Monoclinic Hg6Cd2SeS3Te4 from first principles

This crystal was derived from Hg3ZnSe2Te2 (R3m; itself made from Hg2SeTe by substitution) by replacing Zn by Cd, then replacing 75% of the Se by S in an ordered pattern.

Method
VASP relaxed the cell in r2SCAN, with PBE PAW potentials (S, Se, Cd, Te, Hg), a 450 eV cutoff, Gaussian smearing of 0.1 eV. A copy was also relaxed with PBEsol (Quantum ESPRESSO) and the machine-learned potential PET-OMat-S.

Computing times, on virtual CPUs of a shared Intel Xeon server
Method | k-points | One run
r2SCAN (VASP) | 7×4×2 | not given
r2SCAN (GPAW) | 7×4×2 | 9.8 min on 8 CPUs
PBEsol (Quantum ESPRESSO) | 7×4×2 | not given
TM (VASP) | 7×4×2 | not given
HSE03 (VASP) | 4×2×1 | not given
HSE06 (VASP) | 8×4×2 | not given
PET-OMat-S | n/a | under 1 s on 1 CPU
One run is the wall time to compute the 16-atom cell from scratch, at fixed geometry with those k-points, plus any analysis of its bands, orbitals and charges, which differs between methods. HSE06 (VASP) takes its exact exchange from every second k-point along each axis.

The formation energy's elemental references include the S8 molecule.

Properties
Property | Method and value
Formation energy (eV/atom) | r2SCAN gives −0.292, PBEsol gives −0.209, PET-OMat-S gives −0.230
Volume per atom (Å³) | r2SCAN gives 31.01, PBEsol gives 30.25, PET-OMat-S gives 32.12

It has no band gap in r2SCAN. It has none in HSE06 either.

Stability
At 0 K, PET-OMat-S finds a vibration that is very soft or unstable.

Structure
The crystal is monoclinic, Pm (No. 6), with a = 7.689 Å, b = 4.441 Å, c = 14.755 Å, β = 100.1°. Its sites are Cd 1a (0.255, 0, 0.7636), 1b (0.755, 1/2, 0.7640); S 1a (0.936, 0, 0.8082), 1b (0.436, 1/2, 0.8093), 1b (0.936, 1/2, 0.3112); Se 1a (0.438, 0, 0.3126); Te 1a (0.690, 0, 0.0624), 1b (0.187, 1/2, 0.0624), 1a (0.185, 0, 0.5672), 1b (0.693, 1/2, 0.5683); Hg 1a (0.997, 0, 0.9846), 1b (0.495, 1/2, 0.9870), 1a (0.759, 0, 0.2577), 1b (0.244, 1/2, 0.2585), 1b (0.997, 1/2, 0.4870), 1a (0.497, 0, 0.4960).